Relaxed structures: Cs2HfF6

One point defect at a time was put into Cs2HfF6: F vacancy; Cs vacancy; Cs interstitial. The perfect cell has 27 atoms. Its lattice was held, and the atoms relaxed.

Cs2HfF6 (P-3), relaxed in PBEsol (VASP):
{"group": "P-3", "cell": {"a": 6.318, "c": 4.976}, "sites": [["Cs", "2d", "1/3", "2/3", 0.3043], ["F", "6g", 0.1519, 0.8478, 0.7783], ["Hf", "1a", 0, 0, 0]]}

A neutral F vacancy in Cs2HfF6 (P-3), 27-atom cell, spin-polarized, relaxed in PBEsol (VASP):
26
Lattice="6.3183 0 4.9763 -3.1592 5.4718 4.9763 -3.1592 -5.4718 4.9763" pbc="T T T"
Hf 0.024 -0.008 0.041
F -0.002 -1.649 3.828
F 1.432 0.838 3.849
F -1.444 0.844 3.876
Hf 0.003 -0.003 4.96
F 4.828 -0.757 6.049
F -1.627 4.617 6.043
F -3.232 -3.797 6.057
F -1.436 -0.851 6.057
F 1.441 -0.849 6.054
F 0.007 1.647 6.081
Cs 0.021 -3.641 6.498
Cs -3.155 1.795 6.499
Cs 3.128 1.848 6.532
Cs -3.154 -1.825 8.439
Cs 3.166 -1.812 8.428
Cs -0.001 3.629 8.439
F -1.444 0.812 8.848
F 0.008 -1.669 8.859
F 1.446 0.809 8.853
F -4.871 0.851 8.891
F 3.157 3.787 8.917
Hf -0.001 -0.004 9.963
F -0.001 1.687 11.025
F -1.445 -0.835 11.06
F 1.434 -0.822 11.082

A neutral Cs vacancy in Cs2HfF6 (P-3), 27-atom cell, spin-polarized, relaxed in PBEsol (VASP):
{"group": "R3", "cell": {"a": 10.944, "c": 14.929}, "sites": [["Cs", "3a", 0, 0, 0.4337], ["Cs", "3a", 0, 0, 0.772], ["Cs", "9b", 0.0001, 0.318, 0.2278], ["F", "9b", 0.004, 0.8147, 0.2628], ["F", "9b", 0.0105, 0.5124, 0.4073], ["F", "9b", 0.1505, 0.6719, 0.5882], ["F", "9b", 0.1514, 0.8149, 0.4085], ["F", "9b", 0.1529, 0.815, 0.0736], ["F", "9b", 0.1543, 0.6694, 0.2597], ["Hf", "9b", 0.0089, 0.6737, 0.6697]]}
